Relaxed structures: Ge2Si5

In Ge2Si5, every Ge atom was replaced by C or Sn. Each began in the structure of Ge2Si5, and the atoms and the lattice relaxed within its symmetry.

Ge2Si5 (R3m), relaxed in PBEsol (VASP):
{"group": "R3m", "cell": {"a": 3.886, "c": 66.589}, "sites": [["Ge", "3a", 0, 0, 0.035], ["Ge", "3a", 0, 0, 0.7498], ["Ge", "3a", 0, 0, 0.7867], ["Ge", "3a", 0, 0, 0.9285], ["Si", "3a", 0, 0, 0.071], ["Si", "3a", 0, 0, 0.1789], ["Si", "3a", 0, 0, 0.2143], ["Si", "3a", 0, 0, 0.3208], ["Si", "3a", 0, 0, 0.3561], ["Si", "3a", 0, 0, 0.4655], ["Si", "3a", 0, 0, 0.5008], ["Si", "3a", 0, 0, 0.6074], ["Si", "3a", 0, 0, 0.6427], ["Si", "3a", 0, 0, 0.8924]]}

C2Si5 (R3m), relaxed in PBEsol (VASP):
{"group": "R3m", "cell": {"a": 3.087, "c": 67.701}, "sites": [["C", "3a", 0, 0, 0.0439], ["C", "3a", 0, 0, 0.7482], ["C", "3a", 0, 0, 0.7719], ["C", "3a", 0, 0, 0.9337], ["Si", "3a", 0, 0, 0.0719], ["Si", "3a", 0, 0, 0.1745], ["Si", "3a", 0, 0, 0.2143], ["Si", "3a", 0, 0, 0.3331], ["Si", "3a", 0, 0, 0.3681], ["Si", "3a", 0, 0, 0.4485], ["Si", "3a", 0, 0, 0.4832], ["Si", "3a", 0, 0, 0.6092], ["Si", "3a", 0, 0, 0.6441], ["Si", "3a", 0, 0, 0.9054]]}

Sn2Si5 (R3m), relaxed in PBEsol (VASP):
{"group": "R3m", "cell": {"a": 4.064, "c": 69.923}, "sites": [["Si", "3a", 0, 0, 0.0694], ["Si", "3a", 0, 0, 0.1805], ["Si", "3a", 0, 0, 0.2142], ["Si", "3a", 0, 0, 0.3186], ["Si", "3a", 0, 0, 0.3521], ["Si", "3a", 0, 0, 0.4703], ["Si", "3a", 0, 0, 0.5038], ["Si", "3a", 0, 0, 0.6083], ["Si", "3a", 0, 0, 0.6418], ["Si", "3a", 0, 0, 0.8908], ["Sn", "3a", 0, 0, 0.0325], ["Sn", "3a", 0, 0, 0.7498], ["Sn", "3a", 0, 0, 0.79], ["Sn", "3a", 0, 0, 0.9279]]}

Sn2Si5 (R3m), held on the lattice of Ge2Si5, relaxed in PBEsol (VASP):
{"group": "R3m", "cell": {"a": 3.886, "c": 66.591}, "sites": [["Si", "3a", 0, 0, 0.0694], ["Si", "3a", 0, 0, 0.1804], ["Si", "3a", 0, 0, 0.2144], ["Si", "3a", 0, 0, 0.3179], ["Si", "3a", 0, 0, 0.3517], ["Si", "3a", 0, 0, 0.471], ["Si", "3a", 0, 0, 0.5048], ["Si", "3a", 0, 0, 0.6081], ["Si", "3a", 0, 0, 0.6419], ["Si", "3a", 0, 0, 0.89], ["Sn", "3a", 0, 0, 0.0327], ["Sn", "3a", 0, 0, 0.7504], ["Sn", "3a", 0, 0, 0.7902], ["Sn", "3a", 0, 0, 0.9271]]}
